Relaxed structures: Zr2Fe3Si

Films of Zr2Fe3Si with (10-10) faces were cut to different thicknesses. Each has the bulk's composition, and bare surfaces. The in-plane lattice was held at the bulk's, and all atoms relaxed.

Zr2Fe3Si (P63/mmc), spin-polarized, relaxed in r2SCAN:
{"group": "P6_3/mmc", "cell": {"a": 4.982, "c": 8.164}, "sites": [["Fe", "6h", 0.1693, 0.3386, 0.75], ["Si", "2a", 0, 0, 0], ["Zr", "4f", "1/3", "2/3", 0.0632]]}

The (10-10) surface of Zr2Fe3Si (P63/mmc), 4.3 Å film, spin-polarized, relaxed in r2SCAN:
12
Lattice="4.9815 0 0 0 8.1667 0 0 0 15.9006" pbc="T T F"
Fe 2.491 2.042 6.387
Zr 0 0.398 6.507
Zr 0 3.686 6.507
Fe 1.146 6.125 7.575
Fe 3.835 6.125 7.575
Si 2.491 0 7.95
Si 2.491 4.083 7.95
Fe 1.146 2.042 8.325
Fe 3.835 2.042 8.325
Zr 0 4.481 9.394
Zr 0 7.769 9.394
Fe 2.491 6.125 9.514

The (10-10) surface of Zr2Fe3Si (P63/mmc), 4.3 Å film, spin-polarized, relaxed in PBEsol:
12
Lattice="4.9234 0 0 0 7.9195 0 0 0 15.9006" pbc="T T F"
Fe 2.462 1.98 6.429
Zr 0 0.387 6.505
Zr 0 3.573 6.505
Fe 1.123 5.94 7.571
Fe 3.801 5.94 7.571
Si 2.462 0 7.95
Si 2.462 3.96 7.95
Fe 1.123 1.98 8.329
Fe 3.801 1.98 8.329
Zr 0 4.347 9.396
Zr 0 7.533 9.396
Fe 2.462 5.94 9.472

The (10-10) surface of Zr2Fe3Si (P63/mmc), 8.5 Å film, spin-polarized, relaxed in r2SCAN:
24
Lattice="4.9815 0 0 0 8.1667 0 0 0 20.1642" pbc="T T F"
Zr 0 0.454 6.463
Fe 2.491 2.042 6.458
Zr 0 3.63 6.463
Fe 1.176 6.125 7.268
Fe 3.805 6.125 7.268
Si 2.491 4.097 7.926
Si 2.491 8.153 7.926
Fe 1.223 2.042 8.597
Fe 3.758 2.042 8.597
Zr 0 4.577 9.362
Fe 2.491 6.125 9.417
Zr 0 7.673 9.362
Fe 0 2.042 10.747
Zr 2.491 0.493 10.802
Zr 2.491 3.59 10.802
Fe 1.268 6.125 11.567
Fe 3.714 6.125 11.567
Si 0 0.014 12.238
Si 0 4.069 12.238
Fe 1.315 2.042 12.896
Fe 3.667 2.042 12.896
Zr 2.491 4.537 13.701
Fe 0 6.125 13.706
Zr 2.491 7.713 13.701

The (10-10) surface of Zr2Fe3Si (P63/mmc), 8.5 Å film, spin-polarized, relaxed in PBEsol:
24
Lattice="4.9234 0 0 0 7.9195 0 0 0 20.1642" pbc="T T F"
Zr 0 0.423 6.525
Zr 0 3.537 6.525
Fe 2.462 1.98 6.58
Fe 1.143 5.94 7.371
Fe 3.78 5.94 7.371
Si 2.462 3.984 7.92
Si 2.462 7.896 7.92
Fe 1.192 1.98 8.606
Fe 3.731 1.98 8.606
Zr 0 4.455 9.392
Fe 2.462 5.94 9.442
Zr 0 7.425 9.392
Fe 0 1.98 10.723
Zr 2.462 0.495 10.773
Zr 2.462 3.465 10.773
Fe 1.27 5.94 11.558
Fe 3.654 5.94 11.558
Si 0 0.024 12.244
Si 0 3.936 12.244
Fe 1.318 1.98 12.793
Fe 3.605 1.98 12.793
Zr 2.462 4.383 13.639
Fe 0 5.94 13.584
Zr 2.462 7.497 13.639

The (10-10) surface of Zr2Fe3Si (P63/mmc), 12.8 Å film, spin-polarized, relaxed in r2SCAN:
36
Lattice="4.9815 0 0 0 8.1667 0 0 0 24.4278" pbc="T T F"
Zr 0 0.462 6.433
Fe 2.491 2.042 6.444
Zr 0 3.621 6.433
Fe 1.172 6.125 7.23
Fe 3.809 6.125 7.23
Si 2.491 4.094 7.896
Si 2.491 8.156 7.896
Fe 1.217 2.042 8.582
Fe 3.764 2.042 8.582
Zr 0 4.575 9.328
Zr 0 7.675 9.328
Fe 2.491 6.125 9.378
Fe 0 2.042 10.739
Zr 2.491 0.517 10.767
Zr 2.491 3.566 10.767
Fe 1.261 6.125 11.498
Fe 3.721 6.125 11.498
Si 0 0 12.214
Si 0 4.083 12.214
Fe 1.261 2.042 12.93
Fe 3.721 2.042 12.93
Zr 2.491 4.6 13.66
Fe 0 6.125 13.689
Zr 2.491 7.65 13.66
Zr 0 0.491 15.099
Fe 2.491 2.042 15.05
Zr 0 3.592 15.099
Fe 1.217 6.125 15.846
Fe 3.764 6.125 15.846
Si 2.491 0.011 16.532
Si 2.491 4.072 16.532
Fe 1.172 2.042 17.198
Fe 3.809 2.042 17.198
Zr 0 4.545 17.995
Fe 2.491 6.125 17.984
Zr 0 7.705 17.995

The (10-10) surface of Zr2Fe3Si (P63/mmc), 12.8 Å film, spin-polarized, relaxed in PBEsol:
36
Lattice="4.9234 0 0 0 7.9195 0 0 0 24.4278" pbc="T T F"
Zr 0 0.438 6.52
Zr 0 3.522 6.52
Fe 2.462 1.98 6.589
Fe 1.145 5.94 7.365
Fe 3.779 5.94 7.365
Si 2.462 3.978 7.922
Si 2.462 7.901 7.922
Fe 1.192 1.98 8.625
Fe 3.731 1.98 8.625
Zr 0 4.448 9.379
Fe 2.462 5.94 9.435
Zr 0 7.432 9.379
Zr 2.462 0.514 10.785
Fe 0 1.98 10.752
Zr 2.462 3.446 10.785
Fe 1.255 5.94 11.509
Fe 3.668 5.94 11.509
Si 0 0 12.214
Si 0 3.96 12.214
Fe 1.255 1.98 12.919
Fe 3.668 1.98 12.919
Zr 2.462 4.474 13.643
Zr 2.462 7.405 13.643
Fe 0 5.94 13.676
Zr 0 0.488 15.049
Fe 2.462 1.98 14.993
Zr 0 3.472 15.049
Fe 1.192 5.94 15.803
Fe 3.731 5.94 15.803
Si 2.462 0.018 16.506
Si 2.462 3.941 16.506
Fe 1.145 1.98 17.063
Fe 3.779 1.98 17.063
Fe 2.462 5.94 17.839
Zr 0 4.397 17.908
Zr 0 7.482 17.908
